Relaxed structures: Au2Pb

In Au2Pb, one Au atom in 16 was replaced by Ag or In. All runs used one cell of 24 atoms, in which the atoms and the lattice relaxed.

Ag substituting for Au in Au2Pb (Fd-3m), 1 in 16, relaxed in PBE (VASP):
{"group": "R-3m", "cell": {"a": 11.45, "c": 14.09}, "sites": [["Ag", "3b", 0, 0, 0.5], ["Au", "9d", 0, 0.5, 0.5], ["Au", "18f", 0, 0.2494, 0], ["Au", "18h", 0.0833, 0.1666, 0.6654], ["Pb", "6c", 0, 0, 0.125], ["Pb", "18h", 0.0011, 0.5006, 0.875]]}

In substituting for Au in Au2Pb (Fd-3m), 1 in 16, relaxed in PBE (VASP) (doubtful):
{"group": "R-3m", "cell": {"a": 11.568, "c": 13.975}, "sites": [["Au", "9d", 0, 0.5, 0.5], ["Au", "18f", 0, 0.251, 0], ["Au", "18h", 0.0838, 0.1676, 0.6648], ["In", "3b", 0, 0, 0.5], ["Pb", "6c", 0, 0, 0.1236], ["Pb", "18h", 0.0093, 0.5047, 0.8735]]}
